Relaxed structures: SnO

In a sheet of SnO, every Sn atom was replaced by Ni, Cd or Pb. Each began in the structure of SnO, and the atoms and the in-plane lattice relaxed within its symmetry.

A sheet of CdO, relaxed in PBEsol (GPAW):
4
Lattice="4.3999 0 0 0 4.3999 0 0 0 15.4061" pbc="T T F"
O 0 0 7.703
Cd 2.2 0 7.703
Cd 0 2.2 7.703
O 2.2 2.2 7.703
